Relaxed structures: Fe6B2Ge

In Fe6B2Ge, one B atom in 8 (next to 1 B and 8 Fe) was replaced by C, Al or Ga. All runs used one cell of 36 atoms, in which the atoms and the lattice relaxed.

Fe6B2Ge (Immm), spin-polarized, relaxed in PBEsol:
{"group": "Immm", "cell": {"a": 6.624, "b": 6.935, "c": 7.595}, "sites": [["B", "4g", 0, 0.363, 0], ["B", "4j", 0, 0.5, 0.3814], ["Fe", "8l", 0, 0.213, 0.2447], ["Fe", "8m", 0.1994, 0.5, 0.1784], ["Fe", "8n", 0.2073, 0.3088, 0.5], ["Ge", "2a", 0, 0, 0], ["Ge", "2c", 0, 0, 0.5]]}

Fe6B2Ge (Immm), spin-polarized, relaxed in HSE06 (doubtful):
{"group": "Immm", "cell": {"a": 6.759, "b": 7.43, "c": 7.842}, "sites": [["B", "4g", 0, 0.3813, 0], ["B", "4j", 0, 0.5, 0.3935], ["Fe", "8l", 0, 0.2287, 0.245], ["Fe", "8m", 0.2101, 0.5, 0.1938], ["Fe", "8n", 0.2152, 0.296, 0.5], ["Ge", "2a", 0, 0, 0], ["Ge", "2c", 0, 0, 0.5]]}

C substituting for B (next to 1 B and 8 Fe) in Fe6B2Ge (Immm), 1 in 8, spin-polarized, relaxed in PBEsol:
36
Lattice="-6.6055 0 0 0 -6.9458 0 0 0 7.5575" pbc="T T T"
Fe -4.655 -5.63 0.046
Fe -1.951 -5.63 0.046
B 0 -4.427 0
Ge -3.303 -3.473 0.006
B 0 -2.519 0
Fe -4.655 -1.315 0.046
Fe -1.951 -1.315 0.046
C -3.303 0 0.872
Fe -5.293 -3.473 1.346
Fe -1.312 -3.473 1.346
Fe 0 -5.475 1.834
Fe 0 -1.471 1.834
Fe -3.303 -4.886 1.971
Fe -3.303 -2.06 1.971
Fe -4.578 0 2.356
Fe -2.027 0 2.356
B 0 -3.473 2.876
Ge 0 0 3.741
B -3.303 -5.997 3.758
Fe -5.235 -4.808 3.77
Fe -1.37 -4.808 3.77
Ge -3.303 -3.473 3.844
Fe -5.235 -2.137 3.77
Fe -1.37 -2.137 3.77
B -3.303 -0.949 3.758
B 0 -3.473 4.667
Fe -4.622 0 5.116
Fe -1.983 0 5.116
Fe -3.303 -4.974 5.649
Fe -3.303 -1.972 5.649
Fe 0 -5.469 5.701
Fe 0 -1.476 5.701
Fe -5.285 -3.473 6.21
Fe -1.321 -3.473 6.21
B -3.303 0 6.679
Ge 0 0 7.537

C substituting for B (next to 1 B and 8 Fe) in Fe6B2Ge (Immm), 1 in 8, spin-polarized, relaxed in HSE06 (doubtful):
36
Lattice="-6.7797 0 0 0 -7.4288 0 0 0 7.814" pbc="T T T"
Fe -4.857 -5.894 0.009
Fe -1.922 -5.894 0.009
Ge -3.39 -3.714 0.002
Fe -4.857 -1.535 0.009
Fe -1.922 -1.535 0.009
C -3.39 0 0.787
Fe -5.362 -3.714 1.505
Fe -1.417 -3.714 1.505
Fe 0 -5.741 1.91
Fe 0 -1.688 1.91
Fe -3.39 -5.404 1.999
Fe -3.39 -2.024 1.999
Fe -4.804 0 2.332
Fe -1.975 0 2.332
B 0 -3.714 3.068
B -3.39 -6.551 3.918
Fe -5.315 -5.236 3.9
Fe -1.464 -5.236 3.9
Ge -3.39 -3.714 3.931
Fe -5.315 -2.193 3.9
Fe -1.464 -2.193 3.9
B -3.39 -0.878 3.918
Ge 0 0 3.893
B 0 -3.714 4.734
Fe -4.817 0 5.472
Fe -1.963 0 5.472
Fe -3.39 -5.422 5.83
Fe -3.39 -2.007 5.83
Fe 0 -5.729 5.893
Fe 0 -1.7 5.893
Fe -5.353 -3.714 6.292
Fe -1.427 -3.714 6.292
B -3.39 0 7.071
B 0 -4.601 7.811
B 0 -2.828 7.811
Ge 0 0 7.792

Al substituting for B (next to 1 B and 8 Fe) in Fe6B2Ge (Immm), 1 in 8, spin-polarized, relaxed in PBEsol:
36
Lattice="-6.6467 0 0 0 -6.9568 0 0 0 7.8095" pbc="T T T"
Ge -3.323 -3.478 0
Ge 0 0 0.022
Al -3.323 0 1.002
Fe -5.343 -3.478 1.375
Fe -1.303 -3.478 1.375
Fe 0 -5.485 1.918
Fe 0 -1.471 1.918
Fe -3.323 -4.859 2.051
Fe -3.323 -2.098 2.051
Fe -4.681 0 2.76
Fe -1.965 0 2.76
B 0 -3.478 2.98
Fe -5.281 -4.795 3.904
Fe -1.365 -4.795 3.904
Fe -5.281 -2.162 3.904
Fe -1.365 -2.162 3.904
B -3.323 -5.962 3.959
Ge -3.323 -3.478 3.953
B -3.323 -0.995 3.959
Ge 0 0 3.962
B 0 -3.478 4.81
Fe -4.666 0 5.31
Fe -1.981 0 5.31
Fe -3.323 -4.936 5.796
Fe -3.323 -2.021 5.796
Fe 0 -5.47 5.886
Fe 0 -1.487 5.886
Fe -5.339 -3.478 6.387
Fe -1.308 -3.478 6.387
B -3.323 0 6.757
Fe -4.76 -5.542 7.656
Fe -1.887 -5.542 7.656
Fe -4.76 -1.415 7.656
Fe -1.887 -1.415 7.656
B 0 -4.426 7.79
B 0 -2.531 7.79

Al substituting for B (next to 1 B and 8 Fe) in Fe6B2Ge (Immm), 1 in 8, spin-polarized, relaxed in HSE06 (doubtful):
36
Lattice="-6.7222 0 0 0 -7.5178 0 0 0 8.0377" pbc="T T T"
Ge -3.361 -3.759 0.032
Al -3.361 0 0.974
Fe -5.351 -3.759 1.536
Fe -1.371 -3.759 1.536
Fe 0 -5.848 1.924
Fe 0 -1.67 1.924
Fe -3.361 -5.364 2.142
Fe -3.361 -2.153 2.142
Fe -4.773 0 2.755
Fe -1.949 0 2.755
B 0 -3.759 3.143
Fe -5.287 -5.29 3.993
Fe -1.435 -5.29 3.993
Fe -5.287 -2.227 3.993
Fe -1.435 -2.227 3.993
B -3.361 -6.605 4.077
B -3.361 -0.913 4.077
Ge 0 0 4.07
Ge -3.361 -3.759 4.199
B 0 -3.759 4.822
Fe -4.785 0 5.54
Fe -1.937 0 5.54
Fe 0 -5.739 6.017
Fe -3.361 -5.502 6.025
Fe -3.361 -2.016 6.025
Fe 0 -1.779 6.017
Fe -5.285 -3.759 6.428
Fe -1.437 -3.759 6.428
B -3.361 0 6.996
Ge 0 0 7.782
Fe -4.877 -5.914 7.978
Fe -1.845 -5.914 7.978
B 0 -4.62 8
B 0 -2.898 8
Fe -4.877 -1.604 7.978
Fe -1.845 -1.604 7.978

Ga substituting for B (next to 1 B and 8 Fe) in Fe6B2Ge (Immm), 1 in 8, spin-polarized, relaxed in PBEsol:
36
Lattice="-6.6563 0 0 0 -6.9614 0 0 0 7.8161" pbc="T T T"
Ge 0 0 0.032
Ga -3.328 0 0.988
Fe -5.351 -3.481 1.379
Fe -1.306 -3.481 1.379
Fe 0 -5.486 1.922
Fe 0 -1.476 1.922
Fe -3.328 -4.862 2.05
Fe -3.328 -2.1 2.05
Fe -4.681 0 2.771
Fe -1.975 0 2.771
B 0 -3.481 2.986
Fe -5.29 -4.798 3.913
Fe -1.366 -4.798 3.913
Fe -5.29 -2.164 3.913
Fe -1.366 -2.164 3.913
B -3.328 -5.96 3.973
Ge -3.328 -3.481 3.956
B -3.328 -1.001 3.973
Ge 0 0 3.964
B 0 -3.481 4.816
Fe -4.675 0 5.314
Fe -1.982 0 5.314
Fe -3.328 -4.939 5.802
Fe -3.328 -2.023 5.802
Fe 0 -5.476 5.894
Fe 0 -1.485 5.894
Fe -5.351 -3.481 6.392
Fe -1.306 -3.481 6.392
B -3.328 0 6.748
Fe -4.781 -5.538 7.65
Fe -1.876 -5.538 7.65
Fe -4.781 -1.424 7.65
Fe -1.876 -1.424 7.65
B 0 -4.426 7.795
Ge -3.328 -3.481 7.811
B 0 -2.535 7.795

Ga substituting for B (next to 1 B and 8 Fe) in Fe6B2Ge (Immm), 1 in 8, spin-polarized, relaxed in HSE06 (doubtful):
36
Lattice="-6.8114 0 0 0 -7.4941 0 0 0 7.9969" pbc="T T T"
Ge -3.406 -3.747 0.011
Ga -3.406 0 0.922
Fe -5.404 -3.747 1.546
Fe -1.407 -3.747 1.546
Fe 0 -5.798 1.941
Fe 0 -1.696 1.941
Fe -3.406 -5.35 2.104
Fe -3.406 -2.144 2.104
Fe -4.872 0 2.69
Fe -1.939 0 2.69
B 0 -3.747 3.147
B -3.406 -6.588 4.023
Fe -5.358 -5.267 4.002
Fe -1.453 -5.267 4.002
Fe -5.358 -2.227 4.002
Fe -1.453 -2.227 4.002
B -3.406 -0.906 4.023
Ge -3.406 -3.747 4.116
Ge 0 0 4.064
B 0 -3.747 4.825
Fe -4.844 0 5.501
Fe -1.968 0 5.501
Fe 0 -5.756 6.019
Fe -3.406 -5.471 5.962
Fe -3.406 -2.024 5.962
Fe 0 -1.738 6.019
Fe -5.376 -3.747 6.419
Fe -1.435 -3.747 6.419
B -3.406 0 6.937
Fe -4.941 -5.885 7.91
Fe -1.87 -5.885 7.91
Fe -4.941 -1.609 7.91
Fe -1.87 -1.609 7.91
Ge 0 0 7.906
B 0 -4.61 7.975
B 0 -2.884 7.975
